Relaxed structures: MnPd

In MnPd, one Pd atom in 16 was replaced by Cd, In or Sn. All runs used one cell of 32 atoms, in which the atoms and the lattice relaxed.

Cd substituting for Pd in MnPd (Pm-3m), 1 in 16, spin-polarized, not the ground state, relaxed in r2SCAN:
{"group": "Fm-3m", "cell": {"a": 12.488}, "sites": [["Cd", "4a", 0, 0, 0], ["Mn", "32f", 0.1243, 0.1243, 0.3757], ["Mn", "32f", 0.1276, 0.1276, 0.1276], ["Pd", "4b", 0, 0, 0.5], ["Pd", "8c", 0.25, 0.25, 0.25], ["Pd", "24d", 0, 0.25, 0.25], ["Pd", "24e", 0, 0, 0.2489]]}

Cd substituting for Pd in MnPd (Pm-3m), 1 in 16, spin-polarized, not the ground state, relaxed in PBEsol:
{"group": "Fm-3m", "cell": {"a": 12.318}, "sites": [["Cd", "4a", 0, 0, 0], ["Mn", "32f", 0.1246, 0.1246, 0.3754], ["Mn", "32f", 0.1274, 0.1274, 0.1274], ["Pd", "4b", 0, 0, 0.5], ["Pd", "8c", 0.25, 0.25, 0.25], ["Pd", "24d", 0, 0.25, 0.25], ["Pd", "24e", 0, 0, 0.2494]]}

In substituting for Pd in MnPd (Pm-3m), 1 in 16, spin-polarized, not the ground state, relaxed in r2SCAN:
{"group": "Fm-3m", "cell": {"a": 12.5}, "sites": [["In", "4a", 0, 0, 0], ["Mn", "32f", 0.1243, 0.1243, 0.3757], ["Mn", "32f", 0.1283, 0.1283, 0.1283], ["Pd", "4b", 0, 0, 0.5], ["Pd", "8c", 0.25, 0.25, 0.25], ["Pd", "24d", 0, 0.25, 0.25], ["Pd", "24e", 0, 0, 0.2483]]}

In substituting for Pd in MnPd (Pm-3m), 1 in 16, spin-polarized, not the ground state, relaxed in PBEsol:
{"group": "Fm-3m", "cell": {"a": 12.324}, "sites": [["In", "4a", 0, 0, 0], ["Mn", "32f", 0.1246, 0.1246, 0.3754], ["Mn", "32f", 0.128, 0.128, 0.128], ["Pd", "4b", 0, 0, 0.5], ["Pd", "8c", 0.25, 0.25, 0.25], ["Pd", "24d", 0, 0.25, 0.25], ["Pd", "24e", 0, 0, 0.2489]]}

Sn substituting for Pd in MnPd (Pm-3m), 1 in 16, spin-polarized, not the ground state, relaxed in r2SCAN:
{"group": "Fm-3m", "cell": {"a": 12.509}, "sites": [["Mn", "32f", 0.1243, 0.1243, 0.3757], ["Mn", "32f", 0.1285, 0.1285, 0.1285], ["Pd", "4b", 0, 0, 0.5], ["Pd", "8c", 0.25, 0.25, 0.25], ["Pd", "24d", 0, 0.25, 0.25], ["Pd", "24e", 0, 0, 0.2489], ["Sn", "4a", 0, 0, 0]]}

Sn substituting for Pd in MnPd (Pm-3m), 1 in 16, spin-polarized, not the ground state, relaxed in PBEsol:
{"group": "Fm-3m", "cell": {"a": 12.326}, "sites": [["Mn", "32f", 0.1246, 0.1246, 0.3754], ["Mn", "32f", 0.1281, 0.1281, 0.1281], ["Pd", "4b", 0, 0, 0.5], ["Pd", "8c", 0.25, 0.25, 0.25], ["Pd", "24d", 0, 0.25, 0.25], ["Pd", "24e", 0, 0, 0.2492], ["Sn", "4a", 0, 0, 0]]}
